ZrTi2N3 (P-62c)

This crystal was built from TiO (P-62m) by replacing O by N, then replacing 33.3% of the Ti by Zr in an ordered pattern.

Method
The geometry is from r2SCAN (VASP, 520 eV cutoff) under symmetry constraints. Values from PBEsol (VASP) and the machine-learned potential MACE-MPA-0 follow a separate relaxation.

Computing times, on virtual CPUs of a shared Intel Xeon server
Method | k-points | One run
r2SCAN (VASP) | 7×7×6 | 5.4 min on 4 CPUs
PBEsol (VASP) | 7×7×6 | 4.1 min on 2 CPUs
MS0 (VASP) | 7×7×6 | 3.7 min on 16 CPUs
MACE-MPA-0 | n/a | under 1 s on 1 CPU
One run is the wall time to compute the 12-atom cell from scratch, at fixed geometry with those k-points, plus any analysis of its bands, orbitals and charges, which differs between methods.

r2SCAN tends to overstate a metal's moments. Bulk ZrTi2N3 was computed with parallel spins. At its relaxed geometry under PBEsol, one antiparallel start ends within 15 meV per magnetic atom, so the true order is left open. That test may not hold for r2SCAN, which finds much larger moments.

Structure
data_ZrTi2N3
_symmetry_space_group_name_H-M 'P-62c'
_symmetry_Int_Tables_number 190
_cell_length_a 5.265
_cell_length_b 5.265
_cell_length_c 5.841
_cell_angle_alpha 90
_cell_angle_beta 90
_cell_angle_gamma 120
loop_
_atom_site_label
_atom_site_fract_x
_atom_site_fract_y
_atom_site_fract_z
N1 0 0.3752 0
Ti1 0 0 0
Zr1 0.3333 0.6667 0.25
Ti2 0.6667 0.3333 0.25

Properties
Method | Formation energy (eV/atom) | Spin moment per atom (μB) | Volume per atom (Å³) | Bulk modulus (GPa)
r2SCAN | −1.585 | 0.30 | 11.68 | n/a
PBEsol | −1.517 | 0.18 | 11.40 | n/a
MACE-MPA-0 | −1.369 | n/a | 11.59 | 243

It has no band gap in r2SCAN, and the states at the Fermi level are mainly Ti d. The hybrid HSE06 in the program VASP has no result, as it failed a test of convergence.

Stability
At 0 K, MACE-MPA-0 finds no imaginary vibration in a supercell of 48 atoms. Its r2SCAN energy of mixing from TiN and ZrN in the P-62m structure is +17 meV/atom.